Relaxed structures: MgPb3I8

Sheets with different numbers of (100) layers were taken from layered MgPb3I8, stacked as in the bulk. Indices refer to the conventional cell of the ordered crystal (P2/m). On the hexagonal axes of the simpler crystal in which Mg and Pb aren't told apart, (100) is of the type {0001}. Each sheet stands free in vacuum, and its atoms and in-plane lattice relaxed.

MgPb3I8 (P2/m), relaxed in PBEsol+D3 (SIESTA):
{"group": "P2/m", "cell": {"a": 6.847, "b": 4.369, "c": 15.426, "beta": 90.77}, "sites": [["I", "2m", 0.2456, 0, 0.4277], ["I", "2m", 0.2823, 0, 0.9161], ["I", "2n", 0.2719, 0.5, 0.6488], ["I", "2n", 0.2729, 0.5, 0.1723], ["Mg", "1f", 0, 0.5, 0.5], ["Pb", "1b", 0, 0.5, 0], ["Pb", "2m", 0.0107, 0, 0.7441]]}

A sheet of MgPb3I8 (P2/m), 1 layer, relaxed in PBEsol+D3 (SIESTA):
12
Lattice="4.3642 0 0 0 15.363 0 0 0 16.8698" pbc="T T F"
I 0 1.318 6.481
I 2.182 12.778 6.507
I 2.182 5.387 6.608
I 0 8.801 6.73
Pb 2.182 0 8.435
Pb 0 3.909 8.417
Mg 2.182 7.682 8.435
Pb 0 11.454 8.453
I 0 6.562 10.139
I 2.182 9.976 10.262
I 2.182 2.585 10.363
I 0 14.045 10.389

A sheet of MgPb3I8 (P2/m), 2 layers, relaxed in PBEsol+D3 (SIESTA):
24
Lattice="4.3658 0 0 0 15.3889 0 0 0 23.7999" pbc="T T F"
I 0 1.323 6.484
I 2.183 5.406 6.632
I 2.183 12.77 6.56
I 0 8.811 6.783
Pb 2.183 0.002 8.432
Pb 0 3.915 8.424
Mg 2.183 7.688 8.48
Pb 0 11.455 8.515
I 0 6.55 10.168
I 2.183 9.972 10.321
I 2.183 2.595 10.361
I 0 14.079 10.377
I 0 1.195 13.423
I 2.183 12.68 13.439
I 2.183 5.302 13.479
I 0 8.724 13.632
Pb 0 3.819 15.285
Mg 2.183 7.587 15.319
Pb 0 11.359 15.376
Pb 2.183 15.272 15.368
I 0 6.464 17.017
I 2.183 2.504 17.24
I 2.183 9.868 17.168
I 0 13.952 17.316
